Relaxed structures: HfNbCN

The amount of P in HfNbCN was varied, by putting it in place of one C atom in cells of 32 and 16 atoms. In each cell the atoms and the lattice relaxed.

P substituting for C in HfNbCN (P4/mmm), 12.5% P, relaxed in PBE (VASP):
{"group": "I4/mmm", "cell": {"a": 9.075, "c": 9.224}, "sites": [["C", "2a", 0, 0, 0], ["C", "4c", 0, 0.5, 0], ["C", "8h", 0.2497, 0.2497, 0.5], ["Hf", "4d", 0, 0.5, 0.25], ["Hf", "4e", 0, 0, 0.2337], ["Hf", "8f", 0.25, 0.25, 0.25], ["N", "16n", 0, 0.2505, 0.2486], ["Nb", "8i", 0, 0.2462, 0], ["Nb", "8j", 0, 0.2703, 0.5], ["P", "2b", 0, 0, 0.5]]}

P substituting for C in HfNbCN (P4/mmm), 25% P, relaxed in PBE (VASP):
{"group": "I4/mmm", "cell": {"a": 6.484, "c": 9.317}, "sites": [["C", "2a", 0, 0, 0], ["C", "4c", 0, 0.5, 0], ["Hf", "4d", 0, 0.5, 0.25], ["Hf", "4e", 0, 0, 0.2343], ["N", "8f", 0.25, 0.25, 0.25], ["Nb", "8h", 0.2302, 0.2302, 0], ["P", "2b", 0, 0, 0.5]]}
